NbIrGe (P-6m2)

NbIrGe was modelled from HfIrGe (P-6m2) by replacing Hf by Nb.

Method
The geometry is from r2SCAN (our DFT code, 500 eV cutoff) under symmetry constraints. Values from the hybrid HSE06 (our DFT code) follow a separate relaxation.

Computing times, on virtual CPUs of a shared AMD EPYC server
Method | k-points | One run
r2SCAN (our DFT code) | 9×9×11 | 22 s on 1 CPU
mBEEF (VASP) | 9×9×11 | not given
rSCAN (GPAW) | 9×9×11 | not given
HSE06 (our DFT code) | 7×7×9 | 32 s on 2 CPUs
HISS+SOC (our DFT code) | 7×7×9 | 79 s on 6 CPUs
One run is the wall time to compute the 3-atom cell from scratch, at fixed geometry with those k-points, plus any analysis of its bands, orbitals and charges, which differs between methods.

The plasma energy is the unscreened one, from the bands' slopes on the Fermi surface, which was sampled on a fine grid of its own, and not on the k-mesh. It is not the plasmon's energy, which is shifted by transitions between bands. Among metals that have been measured, Drude fits to optical data mostly come within 10% of such values for simple and noble metals. They are up to about 40% lower for transition metals and their compounds, and lower still for strongly correlated ones. The mean over directions is a root mean square. Spin-orbit coupling can matter with Ir: in tests on metals with 5d elements, it lowered the plasma energy by 5% typically and 17% at most. The resistivity is only the part that phonons cause in a perfect, ordered crystal, by the Boltzmann equation with harmonic phonons and no thermal expansion. In tests, half of 74 compounds measured 1.1 to 2 times r2SCAN's value, or 1.2 to 2.1 times PBEsol's, in part from their defects. A quarter measured more, carbides often several times as much, and a few about a third less than was computed. Spin-orbit coupling is left out, and can matter with Ir: in tests with Ta, W, Re, Ir and Pt, leaving it out put the resistivity 4 to 36% low. The mean over directions is the inverse of the mean conductivity, and is near a polycrystal's value. HSE06 tends to make a metal's bands too wide and its moments too large, so a GGA is often nearer to measurement.

Properties
Formation energy (eV/atom): r2SCAN gives −0.590, HSE06 gives −0.704
Volume per atom (Å³): r2SCAN gives 15.41, HSE06 gives 15.23
Resistivity from phonons at 300 K (mean over directions), in μΩ cm: r2SCAN gives 24.3
Drude plasma energy (mean over directions), in eV: r2SCAN gives 3.57

It has no band gap in r2SCAN, and the states at the Fermi level are mainly Nb d and Ir d. It has none in HSE06 or HISS+SOC either.

Stability
At 0 K, r2SCAN finds no imaginary vibration in a supercell of 192 atoms.

Structure
The crystal is hexagonal (P-6m2). Its primitive cell in extended XYZ format, in Å:
3
Lattice="4.3113 0 0 -2.1556 3.7337 0 0 0 2.8729" pbc="T T T"
Ge 2.156 1.245 1.436
Nb 0 0 0
Ir 0 2.489 1.436